Relaxed structures: Si2C

In Si2C, every Si atom was replaced by Ge or Sn. Each began in the structure of Si2C, and the atoms and the lattice relaxed within its symmetry.

Si2C (P-3m1), unstable to distortion according to a learned potential, relaxed in PBE (VASP):
{"group": "P-3m1", "cell": {"a": 3.541, "c": 8.513}, "sites": [["C", "2d", "1/3", "2/3", 0.9728], ["Si", "2c", 0, 0, 0.3633], ["Si", "2d", "1/3", "2/3", 0.7527]]}

Ge2C (P-3m1), unstable to distortion according to a learned potential, relaxed in PBE (VASP):
{"group": "P-3m1", "cell": {"a": 3.713, "c": 8.874}, "sites": [["C", "2d", "1/3", "2/3", 0.9764], ["Ge", "2c", 0, 0, 0.3629], ["Ge", "2d", "1/3", "2/3", 0.7561]]}

Sn2C (P-3m1), unstable to distortion according to a learned potential, relaxed in PBE (VASP):
{"group": "P-3m1", "cell": {"a": 3.632, "c": 12.188}, "sites": [["C", "2d", "1/3", "2/3", 0.0972], ["Sn", "2c", 0, 0, 0.3758], ["Sn", "2d", "1/3", "2/3", 0.8878]]}

Ge2C (P-3m1), held on the lattice of Si2C, relaxed in PBE (VASP):
{"group": "P-3m1", "cell": {"a": 3.541, "c": 8.513}, "sites": [["C", "2d", "1/3", "2/3", 0.9812], ["Ge", "2c", 0, 0, 0.3648], ["Ge", "2d", "1/3", "2/3", 0.7588]]}
